Hexagonal EuIr3Ga2 from first principles

The starting structure is that of PrIr3Si2 (Imma), with Pr replaced by Eu, and Si replaced by Ga.

Method
VASP relaxed the atoms and the lattice in PBE+U, with PBE PAW potentials (Ga_d, Eu, Ir), a 520 eV cutoff, Gaussian smearing of 0.1 eV, U = 6 eV on Eu f and 6×6×6 k-points along the computed cell's own vectors. The spins are collinear and spin–orbit coupling is left out, so no moment has an orbital part. An atom's moment is the part within a sphere round it, so the atoms' moments needn't add up to the cell's. In a test, a search of spin orders like the one below ended with antiparallel spins for three in four known antiferromagnets, and with parallel ones for seven in eight ferromagnets.

Computing times, on virtual CPUs of a shared server
Method | k-points | Work | Runs | Total CPU time
PBE+U (VASP) | 6×6×6 | 1 cell of 12 atoms, relaxed | 6 | 72 h
A total includes any relaxation, mostly from another method's geometry, and further runs for band edges, spin states, other properties or references, whose cells and meshes can differ.

The PBE+U formation energy is against the pure elements, each relaxed by the same method, and has no fitted corrections. In a test on known compounds, such values lay typically 0.05 eV per atom from measured enthalpies, and over 0.18 in one case of ten. It doesn't show whether the crystal is stable against other compounds.

Structure
The crystal is hexagonal (P6/mmm). Its 12-atom cell in JSON:
{"lattice_angstrom": [[-3.9646, 4.8593, 2.8055], [3.9646, -4.8593, 2.8055], [3.9646, 4.8593, -2.8055]], "species": ["Ga", "Ga", "Ga", "Ga", "Eu", "Eu", "Ir", "Ir", "Ir", "Ir", "Ir", "Ir"], "fractional": [[0.1667, 0.25, 0.9167], [0.8333, 0.75, 0.0833], [0.8333, 0.25, 0.5833], [0.1667, 0.75, 0.4167], [0.5, 0.75, 0.75], [0.5, 0.25, 0.25], [0.0, 0.0, 0.5], [0.0, 0.5, 0.0], [0.0, 0.75, 0.75], [0.0, 0.25, 0.25], [0.5, 0.25, 0.75], [0.5, 0.75, 0.25]]}

Spin moments in μB, in the same order of atoms:
PBE+U: 0.00 0.00 0.00 0.00 6.68 6.68 −0.05 −0.05 −0.05 −0.05 −0.05 −0.05

Results
Property | Method and value
Net spin moment of the 12-atom cell | PBE+U gives 13.86 μB
Formation energy | PBE+U gives −0.487 eV/atom
Volume | PBE+U gives 18.02 Å³ per atom

In PBE+U the state given has parallel spins, and no gap or one of under 0.1 eV. Its spins started with sizes of 7 μB on Eu. The crystal was first relaxed from a start with parallel spins, and two other patterns of signs were then tried at that geometry. The first state is the one given. The nearest other had antiparallel spins that cancel, and lay 4 meV per atom of Eu above it. So small a difference leaves the true order open. The relaxation kept the symmetry of the atoms and their starting spins. Any distortions of under 0.02 Å were then averaged out. The crystal started in the space group Imma and ended in P6/mmm.